Relaxed structures: TeOSe

In TeOSe, a fraction x of the Se atoms was replaced by S. Every composition used one cell of 12 atoms with 4 of these sites, and the atoms and the lattice relaxed.

TeOSe (P21/m), relaxed in HSE06+D3 (VASP):
{"group": "P2_1/m", "cell": {"a": 4.42, "b": 3.656, "c": 8.018, "beta": 97.48}, "sites": [["O", "2e", 0.2084, 0.25, 0.5011], ["Se", "2e", 0.2737, 0.75, 0.8458], ["Te", "2e", 0.0514, 0.75, 0.3265]]}

TeOSe (P21/m), relaxed in rev-vdW-DF2 (VASP) (doubtful: it relaxed to a cell whose proportions differ from the given one's by over 8%):
{"group": "P2_1/m", "cell": {"a": 4.189, "b": 3.752, "c": 7.676, "beta": 96.2}, "sites": [["O", "2e", 0.2233, 0.25, 0.4993], ["Se", "2e", 0.2868, 0.75, 0.8587], ["Te", "2e", 0.0741, 0.75, 0.3186]]}

TeOSe (P21/m), relaxed in r2SCAN+D3(BJ) (VASP):
{"group": "P2_1/m", "cell": {"a": 4.276, "b": 3.696, "c": 7.854, "beta": 96.32}, "sites": [["O", "2e", 0.2157, 0.25, 0.4999], ["Se", "2e", 0.2776, 0.75, 0.85], ["Te", "2e", 0.0631, 0.75, 0.323]]}

Te4O4Se3S (Cm), relaxed in rev-vdW-DF2 (VASP) (doubtful: it relaxed to a cell whose proportions differ from the given one's by over 8%):
{"group": "Cm", "cell": {"a": 8.385, "b": 7.436, "c": 8.263, "beta": 114.19}, "sites": [["O", "2a", 0.4865, 0.5, 0.5004], ["O", "2a", 0.4871, 0, 0.5032], ["O", "4b", 0.2626, 0.2518, 0.5015], ["S", "2a", 0.4189, 0.5, 0.8491], ["Se", "2a", 0.4095, 0, 0.8628], ["Se", "4b", 0.3373, 0.2516, 0.1381], ["Te", "2a", 0.243, 0.5, 0.3177], ["Te", "2a", 0.2477, 0, 0.3169], ["Te", "4b", 0.0037, 0.246, 0.6853]]}

Te4O4Se3S (Cm), relaxed in r2SCAN+D3(BJ) (VASP):
{"group": "Cm", "cell": {"a": 8.557, "b": 7.326, "c": 8.433, "beta": 114.11}, "sites": [["O", "2a", 0.4822, 0, 0.5023], ["O", "2a", 0.4836, 0.5, 0.5005], ["O", "4b", 0.2667, 0.2539, 0.5019], ["S", "2a", 0.419, 0.5, 0.8416], ["Se", "2a", 0.4091, 0, 0.8538], ["Se", "4b", 0.3371, 0.2514, 0.1464], ["Te", "2a", 0.2514, 0.5, 0.3233], ["Te", "2a", 0.2548, 0, 0.3194], ["Te", "4b", 0.4962, 0.2536, 0.6812]]}

Te2O2SeS (Pm), relaxed in rev-vdW-DF2 (VASP) (doubtful: it relaxed to a cell whose proportions differ from the given one's by over 8%):
{"group": "Pm", "cell": {"a": 4.187, "b": 3.684, "c": 7.476, "beta": 96.19}, "sites": [["O", "1a", 0.2207, 0, 0.4972], ["O", "1b", 0.7702, 0.5, 0.4962], ["S", "1a", 0.7301, 0, 0.1458], ["Se", "1b", 0.2882, 0.5, 0.8656], ["Te", "1a", 0.9212, 0, 0.6846], ["Te", "1b", 0.0696, 0.5, 0.3106]]}

Te4O4SeS3 (Cm), relaxed in rev-vdW-DF2 (VASP) (doubtful: it relaxed to a cell whose proportions differ from the given one's by over 8%):
{"group": "Cm", "cell": {"a": 8.376, "b": 7.303, "c": 8.092, "beta": 114.96}, "sites": [["O", "2a", 0.0121, 0.5, 0.5031], ["O", "2a", 0.0121, 0, 0.5013], ["O", "4b", 0.2372, 0.2514, 0.501], ["S", "2a", 0.0784, 0.5, 0.1445], ["S", "4b", 0.1688, 0.251, 0.8571], ["Se", "2a", 0.088, 0, 0.1303], ["Te", "2a", 0.255, 0, 0.6915], ["Te", "2a", 0.2585, 0.5, 0.6906], ["Te", "4b", 0.4921, 0.2467, 0.3113]]}

Te4O4SeS3 (Cm), relaxed in r2SCAN+D3(BJ) (VASP):
{"group": "Cm", "cell": {"a": 8.558, "b": 7.204, "c": 8.264, "beta": 114.95}, "sites": [["O", "2a", 0.012, 0.5, 0.5029], ["O", "2a", 0.023, 0, 0.5031], ["O", "4b", 0.2343, 0.2648, 0.4994], ["S", "2a", 0.0722, 0.5, 0.1467], ["S", "4b", 0.1668, 0.2504, 0.8492], ["Se", "2a", 0.0911, 0, 0.1424], ["Te", "2a", 0.2482, 0, 0.7005], ["Te", "2a", 0.2505, 0.5, 0.6757], ["Te", "4b", 0.0003, 0.2532, 0.3158]]}

TeOS (P21/m), relaxed in HSE06+D3 (VASP):
{"group": "P2_1/m", "cell": {"a": 4.437, "b": 3.533, "c": 7.517, "beta": 96.63}, "sites": [["O", "2e", 0.2097, 0.25, 0.501], ["S", "2e", 0.2579, 0.75, 0.8497], ["Te", "2e", 0.0517, 0.75, 0.3134]]}

TeOS (P21/m), relaxed in rev-vdW-DF2 (VASP) (doubtful: it relaxed to a cell whose proportions differ from the given one's by over 8%):
{"group": "P2_1/m", "cell": {"a": 4.176, "b": 3.62, "c": 7.268, "beta": 95.96}, "sites": [["O", "2e", 0.2267, 0.25, 0.5008], ["S", "2e", 0.2712, 0.75, 0.8605], ["Te", "2e", 0.0752, 0.75, 0.3069]]}

TeOS (P21/m), relaxed in r2SCAN+D3(BJ) (VASP):
{"group": "P2_1/m", "cell": {"a": 4.262, "b": 3.569, "c": 7.411, "beta": 95.88}, "sites": [["O", "2e", 0.2189, 0.25, 0.5007], ["S", "2e", 0.2643, 0.75, 0.8526], ["Te", "2e", 0.0637, 0.75, 0.3109]]}
